Relaxed structures: FeCoSeTe

In a sheet of FeCoSeTe, every Fe atom was replaced by Cr, Mn, Ni or Cu. Each began in the structure of FeCoSeTe, and the atoms and the in-plane lattice relaxed within its symmetry.

A sheet of FeCoSeTe, relaxed in PBE (VASP) (doubtful):
4
Lattice="3.7626 0 0 0 3.7543 0 0 0 15.9634" pbc="T T F"
Se 0 1.877 6.52
Fe 0 0 7.834
Co 1.881 1.877 7.841
Te 1.881 0 9.448

A sheet of FeCoSeTe, relaxed in rSCAN (GPAW) (doubtful):
4
Lattice="3.728 0 0 0 3.7212 0 0 0 15.9634" pbc="T T F"
Se 0 1.861 6.528
Fe 0 0 7.836
Co 1.864 1.861 7.845
Te 1.864 0 9.434

A sheet of FeCoSeTe, relaxed in LDA (SIESTA) (doubtful):
4
Lattice="3.6573 0 0 0 3.6409 0 0 0 15.9634" pbc="T T F"
Se 0 1.82 6.485
Fe 0 0 7.839
Co 1.829 1.82 7.842
Te 1.829 0 9.477

A sheet of CrCoSeTe, spin-polarized, relaxed in PBE (VASP) (doubtful):
4
Lattice="3.8521 0 0 0 3.9364 0 0 0 15.9796" pbc="T T F"
Se 0 1.968 6.465
Cr 0 0 7.811
Co 1.926 1.968 7.877
Te 1.926 0 9.52

A sheet of CrCoSeTe, spin-polarized, relaxed in LDA (SIESTA):
4
Lattice="3.6357 0 0 0 3.7179 0 0 0 15.9796" pbc="T T F"
Se 0 1.859 6.405
Cr 0 0 7.818
Co 1.818 1.859 7.881
Te 1.818 0 9.57

A sheet of MnCoSeTe, spin-polarized, relaxed in PBE (VASP) (doubtful):
4
Lattice="3.7854 0 0 0 3.871 0 0 0 16.0036" pbc="T T F"
Se 0 1.936 6.435
Mn 0 0 7.824
Co 1.893 1.936 7.889
Te 1.893 0 9.571

A sheet of MnCoSeTe, spin-polarized, relaxed in LDA (SIESTA) (doubtful):
4
Lattice="3.6122 0 0 0 3.7013 0 0 0 16.0036" pbc="T T F"
Se 0 1.851 6.46
Mn 0 0 7.828
Co 1.806 1.851 7.887
Te 1.806 0 9.543

A sheet of NiCoSeTe, spin-polarized, relaxed in PBE (VASP):
4
Lattice="3.7298 0 0 0 3.7477 0 0 0 15.9507" pbc="T T F"
Se 0 1.874 6.42
Ni 0 0 7.835
Co 1.865 1.874 7.833
Te 1.865 0 9.531

A sheet of NiCoSeTe, spin-polarized, relaxed in LDA (SIESTA) (doubtful):
4
Lattice="3.3312 0 0 0 3.6342 0 0 0 15.9507" pbc="T T F"
Se 0 1.817 6.318
Ni 0 0 7.736
Co 1.666 1.817 7.916
Te 1.666 0 9.648

A sheet of CuCoSeTe, spin-polarized, relaxed in PBE (VASP):
4
Lattice="3.7853 0 0 0 3.8126 0 0 0 15.9234" pbc="T T F"
Se 0 1.906 6.357
Cu 0 0 7.819
Co 1.893 1.906 7.808
Te 1.893 0 9.582

A sheet of CuCoSeTe, spin-polarized, relaxed in rSCAN (GPAW):
4
Lattice="3.8214 0 0 0 3.7804 0 0 0 15.9234" pbc="T T F"
Se 0 1.89 6.368
Co 1.911 1.89 7.78
Cu 0 0 7.851
Te 1.911 0 9.568

A sheet of CuCoSeTe, held on the lattice of FeCoSeTe, spin-polarized, relaxed in PBE (VASP):
4
Lattice="3.7631 0 0 0 3.7547 0 0 0 15.9634" pbc="T T F"
Se 0 1.877 6.355
Cu 0 0 7.847
Co 1.882 1.877 7.817
Te 1.882 0 9.624

A sheet of CuCoSeTe, held on the lattice of FeCoSeTe, spin-polarized, relaxed in LDA (SIESTA):
4
Lattice="3.6573 0 0 0 3.6411 0 0 0 15.9634" pbc="T T F"
Se 0 1.821 6.324
Cu 0 0 7.845
Co 1.829 1.821 7.821
Te 1.829 0 9.653
